Crystal record: PtFeP2 (P21/m)

This crystal was built from RuFeP2 (P21/m) by replacing Ru by Pt.

VASP relaxed the cell in PBEsol, with PBE PAW potentials (P, Fe, Pt), a 500 eV cutoff, Gaussian smearing of 0.1 eV. That geometry also served for r2SCAN (VASP) and SCAN+rVV10 (VASP). A copy was also relaxed with the machine-learned potential PET-OMat-S.

Computing times, on virtual CPUs of a shared Intel Xeon server
Method | k-points | One run
PBEsol (VASP) | 7×12×6 | not given
r2SCAN (VASP) | 7×12×6 | not given
SCAN+rVV10 (VASP) | 7×12×6 | not given
PET-OMat-S | n/a | under 1 s on 1 CPU
PBEsol+DMFT (w2dynamics) | 10×6×6 | 8.5 min on 8 CPUs
One run is the wall time to compute the 8-atom cell from scratch, at fixed geometry with those k-points, plus any analysis of its bands, orbitals and charges, which differs between methods. DMFT's k-points and times are for primitive cells, which can have fewer atoms, and one run covers its bands and all the iterations of its loop.

The formation energy's elemental references include orthorhombic P. SCAN+rVV10 is the meta-GGA SCAN with nonlocal correlation for dispersion forces. The density of states is a broadened average over interpolated bands, and can be 20% or more from the value at the Fermi level itself. The spins were started parallel, and another order may lie lower.

{"space_group": "P21/m (No. 11)", "abc_angstrom": [5.284, 3.448, 5.671], "angles": [90, 91.29, 90], "sites": [["P", "2e", 0.7303, 0.25, 0.0847], ["P", "2e", 0.1539, 0.25, 0.413], ["Fe", "2e", 0.0001, 0.25, 0.8031], ["Pt", "2e", 0.4964, 0.25, 0.704]]}

Formation energy (eV/atom): PBEsol gives −0.531, PET-OMat-S gives −0.438
Spin moment per atom (μB): PBEsol gives 0.03, r2SCAN gives 0.12, SCAN+rVV10 gives 0.11
Volume per atom (Å³): PBEsol gives 12.91, PET-OMat-S gives 13.35
Bulk modulus (GPa): PET-OMat-S gives 180
Density of states at E_F (states/eV per atom): PBEsol gives 0.55, r2SCAN gives 0.32, SCAN+rVV10 gives 0.32

It has no band gap in PBEsol, and the states at the Fermi level are mainly Fe d and Pt d. Dynamical mean-field theory (PBEsol+DMFT in w2dynamics; U = 6.6 eV and J = 0.82 eV on Fe d; a static U of 2 eV on P p) describes the paramagnet at 600 K. Such results depend on U and J, and some true Mott insulators stay metals. The paramagnet is a Fermi liquid. It has a mass enhancement of 1.3 and no large unscreened d moment.

At 0 K, PET-OMat-S finds no imaginary vibration in a supercell of 64 atoms.